Relaxed structures: Sr2Ga3

One point defect at a time was put into Sr2Ga3: Ga vacancy (site 2 of 3); Sr vacancy (7-fold site); H interstitial. The perfect cell has 50 atoms. Its lattice was held, and the atoms relaxed.

A neutral Ga vacancy (site 2 of 3) in Sr2Ga3 (Cmcm), 50-atom cell, relaxed in r2SCAN:
49
Lattice="-4.7843 0 -8.6393 -9.5686 0 4.3197 2.3922 13.4901 4.3197" pbc="T T T"
Sr -4.734 1.858 -7.559
Ga -7.176 0.608 -5.4
Ga -7.176 3.124 -5.4
Sr -4.791 5.429 -5.413
Sr -9.619 1.858 -3.24
Sr -4.792 1.858 -3.233
Ga -7.187 4.445 -3.234
Ga -2.406 4.45 -3.24
Ga -11.961 4.541 -3.24
Sr -2.461 8.042 -3.246
Sr -7.167 8.075 -3.245
Ga -4.784 10.368 -3.242
Ga -4.737 12.864 -3.243
Ga -7.211 0.627 -1.071
Ga -2.358 0.627 -1.089
Ga -11.964 3.14 -1.109
Ga -7.183 3.127 -1.078
Ga -2.385 3.127 -1.082
Sr -9.576 5.442 -1.067
Sr -4.784 5.405 -1.08
Ga -9.56 9.021 -1.091
Ga -4.784 9.078 -1.08
Sr -7.224 11.632 -1.075
Sr -2.345 11.632 -1.085
Ga -11.964 0.672 -1.044
Sr -9.569 1.878 1.08
Sr -4.776 1.858 1.073
Ga -7.163 4.45 1.08
Ga -2.381 4.445 1.074
Sr -7.108 8.042 1.086
Sr -2.402 8.075 1.085
Ga -9.569 10.204 1.08
Ga -4.785 10.368 1.082
Ga 0 10.357 1.108
Ga -4.831 12.864 1.084
Ga 0.005 12.852 1.062
Ga -7.174 0.672 3.203
Sr -9.561 5.442 3.226
Ga -4.776 9.032 3.243
Ga -0.008 9.032 3.236
Sr -7.227 11.627 3.235
Sr -2.392 11.643 3.24
Ga -7.173 3.14 3.269
Sr -4.778 5.429 3.253
Ga -9.578 9.021 3.25
Sr -7.176 8.073 5.4
Ga -4.784 10.357 5.371
Ga -4.79 12.852 5.418
Sr -7.126 11.627 7.564

A neutral Ga vacancy (site 2 of 3) in Sr2Ga3 (Cmcm), 50-atom cell, relaxed in PBEsol:
49
Lattice="-4.7038 0 -8.5885 -9.4077 0 4.2942 2.3519 13.3997 4.2942" pbc="T T T"
Sr -4.668 1.85 -7.514
Ga -7.056 0.611 -5.368
Ga -7.056 3.109 -5.368
Sr -4.709 5.405 -5.38
Sr -4.708 1.848 -3.217
Sr -9.443 1.85 -3.222
Ga -7.063 4.435 -3.215
Ga -2.366 4.426 -3.224
Ga -11.76 4.52 -3.221
Sr -7.046 8.007 -3.224
Sr -2.403 7.986 -3.228
Ga -4.703 10.293 -3.224
Ga -4.667 12.774 -3.226
Ga -11.76 0.642 -1.084
Ga -7.089 0.623 -1.059
Ga -2.319 0.623 -1.088
Ga -11.762 3.113 -1.106
Ga -7.061 3.11 -1.073
Ga -2.347 3.11 -1.074
Sr -9.414 5.413 -1.06
Sr -4.704 5.388 -1.074
Ga -9.396 8.958 -1.077
Ga -4.704 8.993 -1.074
Sr -7.092 11.55 -1.066
Sr -2.316 11.55 -1.081
Ga 0 12.766 1.046
Sr -4.7 1.848 1.07
Sr -9.408 1.861 1.074
Ga -7.041 4.426 1.077
Ga -2.345 4.435 1.068
Sr -7.004 7.986 1.08
Sr -2.362 8.007 1.077
Ga -9.408 10.202 1.074
Ga -4.704 10.293 1.076
Ga 0 10.283 1.098
Ga -4.741 12.774 1.079
Ga -7.055 0.642 3.231
Sr -9.402 5.413 3.207
Sr -4.699 5.405 3.233
Ga -9.419 8.958 3.224
Ga -4.697 8.955 3.223
Ga -0.006 8.955 3.219
Sr -7.096 11.546 3.216
Sr -2.352 11.56 3.221
Ga -7.054 3.113 3.253
Ga -4.703 10.283 5.344
Sr -7.056 8.008 5.368
Ga -4.704 12.766 5.395
Sr -7.016 11.546 7.519

A neutral Sr vacancy (7-fold site) in Sr2Ga3 (Cmcm), 50-atom cell, relaxed in r2SCAN:
49
Lattice="-4.7843 0 -8.6393 -9.5686 0 4.3197 2.3922 13.4901 4.3197" pbc="T T T"
Sr -4.784 1.871 -7.559
Ga -7.17 0.634 -5.406
Ga -7.17 3.139 -5.405
Sr -4.741 5.487 -5.35
Ga -4.772 10.31 -3.257
Sr -4.802 1.844 -3.244
Sr -9.566 1.877 -3.241
Ga -2.392 4.259 -3.24
Ga -11.985 4.492 -3.245
Ga -7.174 4.473 -3.236
Sr -7.194 8.045 -3.249
Ga -4.779 12.841 -3.23
Ga -11.971 0.593 -1.077
Ga -7.176 0.644 -1.08
Ga -2.382 0.593 -1.083
Ga -11.961 3.099 -1.12
Ga -7.176 3.158 -1.08
Sr -4.725 5.479 -1.143
Ga -9.451 9.064 -1.086
Ga -4.902 9.064 -1.074
Sr -2.39 11.562 -1.113
Sr -7.176 11.67 -1.08
Ga -2.391 3.099 -1.04
Sr -9.628 5.479 -1.017
Sr -2.393 8.073 1.033
Sr -9.551 1.844 1.084
Sr -4.787 1.877 1.081
Ga -7.179 4.473 1.076
Ga -2.368 4.492 1.085
Sr -7.159 8.045 1.09
Ga -9.581 10.31 1.098
Ga -4.762 10.384 1.084
Ga 0 10.377 1.08
Ga -9.574 12.841 1.07
Ga -4.779 12.879 1.07
Ga 0 12.863 1.08
Ga -7.183 0.634 3.246
Ga -7.183 3.139 3.246
Sr -4.784 5.439 3.24
Sr -9.612 5.487 3.191
Ga -9.441 9.031 3.249
Ga -4.784 9.031 3.24
Ga -0.127 9.031 3.23
Sr -7.153 11.64 3.235
Sr -2.416 11.64 3.245
Sr -7.175 8.073 5.447
Ga -4.806 10.384 5.396
Ga -4.789 12.879 5.41
Sr -7.178 11.562 7.592

A neutral Sr vacancy (7-fold site) in Sr2Ga3 (Cmcm), 50-atom cell, relaxed in PBEsol:
49
Lattice="-4.7038 0 -8.5885 -9.4077 0 4.2942 2.3519 13.3997 4.2942" pbc="T T T"
Sr -4.704 1.862 -7.515
Ga -7.049 0.631 -5.375
Ga -7.046 3.122 -5.372
Sr -4.658 5.46 -5.315
Sr -4.72 1.838 -3.223
Sr -9.405 1.866 -3.224
Ga -2.352 4.253 -3.221
Ga -11.789 4.48 -3.231
Ga -7.058 4.459 -3.217
Sr -7.074 7.981 -3.232
Ga -4.675 10.23 -3.237
Ga -4.693 12.747 -3.211
Ga -11.769 0.595 -1.075
Ga -7.056 0.643 -1.074
Ga -2.343 0.595 -1.073
Ga -11.76 3.084 -1.119
Ga -7.056 3.141 -1.074
Sr -4.647 5.451 -1.134
Ga -9.292 8.981 -1.079
Ga -4.82 8.981 -1.068
Sr -2.351 11.489 -1.096
Sr -7.056 11.584 -1.074
Ga -2.351 3.084 -1.028
Sr -9.464 5.451 -1.013
Sr -2.354 8.01 1.033
Sr -9.392 1.838 1.076
Sr -4.706 1.866 1.077
Ga -7.054 4.459 1.07
Ga -2.323 4.48 1.083
Sr -7.037 7.981 1.085
Ga -9.436 10.23 1.09
Ga -4.682 10.31 1.08
Ga 0 10.303 1.074
Ga -9.419 12.747 1.064
Ga -4.7 12.79 1.066
Ga 0 12.776 1.074
Ga -7.062 0.631 3.228
Ga -7.066 3.122 3.225
Sr -4.704 5.414 3.221
Sr -9.454 5.46 3.168
Ga -9.288 8.951 3.231
Ga -4.704 8.956 3.221
Ga -0.12 8.951 3.21
Sr -7.037 11.558 3.211
Sr -2.371 11.558 3.23
Sr -7.053 8.01 5.408
Ga -4.725 10.31 5.362
Ga -4.707 12.79 5.376
Sr -7.057 11.489 7.537

A neutral H interstitial in Sr2Ga3 (Cmcm), 50-atom cell, relaxed in r2SCAN:
51
Lattice="-4.7843 0 -8.6393 -9.5686 0 4.3197 2.3922 13.4901 4.3197" pbc="T T T"
Sr -4.782 1.881 -7.561
Ga -7.176 0.626 -5.4
Ga -7.176 3.124 -5.4
Sr -4.786 5.446 -5.402
Sr -4.812 1.842 -3.236
Sr -9.571 1.881 -3.238
Ga -2.518 4.394 -3.237
Ga -11.961 4.484 -3.24
Ga -7.173 4.47 -3.238
Sr -2.207 7.975 -3.234
Sr -7.181 8.076 -3.247
Ga -4.757 10.343 -3.232
Ga -4.774 12.851 -3.236
Ga -11.958 0.63 -1.074
Ga -7.189 0.623 -1.089
Ga -2.38 0.623 -1.071
Ga -11.965 3.131 -1.084
Ga -7.185 3.126 -1.08
Ga -2.384 3.126 -1.08
Sr -4.784 5.449 -1.08
Ga -4.784 9.004 -1.08
Ga -9.577 9.118 -1.126
Sr -7.168 11.628 -1.083
Sr -2.401 11.628 -1.077
Sr -9.572 5.47 -0.979
Sr -4.757 1.842 1.076
Sr -9.569 1.85 1.08
Ga -7.05 4.394 1.077
Ga -2.396 4.47 1.078
H -9.569 6.737 1.08
Sr -7.362 7.975 1.074
Sr -2.388 8.076 1.087
Ga -4.812 10.343 1.072
Ga -9.569 10.407 1.08
Ga 0.005 10.401 1.118
Ga -9.569 12.89 1.08
Ga -4.795 12.851 1.076
Ga -0.015 12.889 1.084
Sr -9.566 5.47 3.139
Ga -7.179 0.63 3.233
Ga -7.172 3.131 3.244
Sr -4.783 5.446 3.242
Ga -4.815 9.024 3.221
Sr -7.173 11.633 3.233
Sr -2.392 11.628 3.24
Ga 0.03 9.024 3.258
Ga -9.56 9.118 3.286
Sr -7.176 8.075 5.4
Ga -4.79 10.401 5.362
Ga -4.769 12.889 5.396
Sr -7.18 11.633 7.567

A neutral H interstitial in Sr2Ga3 (Cmcm), 50-atom cell, relaxed in PBEsol:
51
Lattice="-4.7038 0 -8.5885 -9.4077 0 4.2942 2.3519 13.3997 4.2942" pbc="T T T"
Sr -4.702 1.871 -7.516
Ga -7.056 0.623 -5.368
Ga -7.056 3.108 -5.368
Sr -4.707 5.419 -5.373
Sr -4.727 1.835 -3.217
Sr -9.409 1.871 -3.219
Ga -2.465 4.392 -3.219
Ga -11.76 4.467 -3.221
Ga -7.048 4.454 -3.219
Sr -2.19 7.917 -3.215
Sr -7.059 8.008 -3.228
Ga -4.677 10.269 -3.213
Ga -4.693 12.763 -3.218
Ga -11.757 0.628 -1.069
Ga -7.068 0.622 -1.082
Ga -2.34 0.622 -1.065
Ga -11.765 3.114 -1.078
Ga -7.062 3.11 -1.074
Ga -2.346 3.11 -1.073
Sr -4.704 5.422 -1.074
Ga -4.704 8.93 -1.074
Ga -9.415 9.027 -1.113
Sr -7.05 11.545 -1.078
Sr -2.357 11.545 -1.07
Sr -9.41 5.447 -0.974
Sr -9.408 1.845 1.074
Sr -4.681 1.835 1.07
Ga -6.943 4.392 1.072
Ga -2.36 4.454 1.072
H -9.408 6.73 1.074
Sr -7.217 7.917 1.068
Sr -2.348 8.008 1.081
Ga -9.408 10.323 1.074
Ga -4.73 10.269 1.065
Ga 0.006 10.32 1.109
Ga -9.408 12.795 1.074
Ga -4.715 12.763 1.07
Ga -0.013 12.796 1.077
Sr -9.406 5.447 3.121
Ga -7.059 0.628 3.216
Ga -7.05 3.114 3.225
Sr -4.701 5.419 3.226
Ga -4.735 8.947 3.203
Ga 0.031 8.947 3.238
Sr -2.352 11.546 3.221
Sr -7.054 11.551 3.215
Ga -9.4 9.027 3.26
Ga -4.709 10.32 5.333
Sr -7.056 8.006 5.368
Ga -4.691 12.796 5.364
Sr -7.057 11.551 7.52
